Relaxed structures: CdHgTe2

One point defect at a time was put into CdHgTe2: Cd vacancy (site 1 of 3); Te vacancy (site 5 of 6). The perfect cell has 36 atoms. Its lattice was held, and the atoms relaxed.

A neutral Cd vacancy (site 1 of 3) in CdHgTe2 (Cm), 36-atom cell, relaxed in PBEsol:
35
Lattice="-7.623 -6.9015 -0.002 -7.623 6.9015 -0.002 5.541 0 -11.7468" pbc="T T T"
Hg -2.017 -2.328 -11.608
Hg -2.017 2.328 -11.608
Te -4.854 -2.283 -11.239
Te 2.742 0 -11.204
Te -4.854 2.283 -11.239
Hg 1.912 -2.363 -9.76
Hg 1.912 2.363 -9.76
Hg -5.495 0 -9.596
Te -8.304 0 -9.3
Te -0.776 -2.064 -9.131
Te -0.776 2.064 -9.131
Cd -1.373 -4.518 -7.912
Cd -1.373 4.518 -7.912
Te -4.155 -4.598 -7.352
Te -3.816 0 -7.39
Te -4.155 4.598 -7.352
Cd -4.828 -2.196 -5.971
Cd -4.828 2.196 -5.971
Cd 2.637 0 -5.89
Te -0.136 0 -5.626
Te -7.603 -2.304 -5.418
Te -7.603 2.304 -5.418
Cd -0.638 -2.214 -3.995
Cd -0.638 2.214 -3.995
Cd -8.309 0 -3.941
Te -3.44 -2.29 -3.458
Te -11.102 0 -3.467
Te -3.44 2.29 -3.458
Hg -4.144 -4.588 -1.963
Hg -4.144 4.588 -1.963
Hg -4.166 0 -1.938
Te -6.933 -4.588 -1.474
Te -6.933 4.588 -1.474
Te -6.954 0 -1.444
Hg -0.032 0 -0.003

A neutral Te vacancy (site 5 of 6) in CdHgTe2 (Cm), 36-atom cell, relaxed in PBEsol:
35
Lattice="-7.623 -6.9015 -0.002 -7.623 6.9015 -0.002 5.541 0 -11.7468" pbc="T T T"
Te -4.915 -2.374 -11.414
Te -4.915 2.374 -11.414
Te 3.117 0 -11.347
Hg 2.027 -2.157 -9.976
Hg -4.92 0 -10.043
Hg 2.027 2.157 -9.976
Te -0.749 -2.285 -9.482
Te -0.749 2.285 -9.482
Hg -9.368 0 -9.389
Cd -1.333 0 -7.912
Cd -1.505 -4.301 -7.736
Cd -1.505 4.301 -7.736
Te -4.247 -4.622 -7.427
Te -4.134 0 -7.376
Te -4.247 4.622 -7.427
Cd -4.849 -2.319 -5.921
Cd -12.463 0 -5.86
Cd -4.849 2.319 -5.921
Te -7.627 -2.31 -5.417
Te -0.009 0 -5.431
Te -7.627 2.31 -5.417
Cd -8.276 -4.618 -3.862
Cd -8.31 0 -3.935
Cd -8.276 4.618 -3.862
Te -3.47 -2.31 -3.476
Te -3.47 2.31 -3.476
Te -11.075 0 -3.445
Hg -4.422 -4.583 -2.096
Hg -4.422 4.583 -2.096
Hg -4.043 0 -1.909
Te -6.871 0 -1.517
Te -7.064 -4.907 -1.361
Te -7.064 4.907 -1.361
Hg -7.686 -2.426 -0.327
Hg -7.686 2.426 -0.327
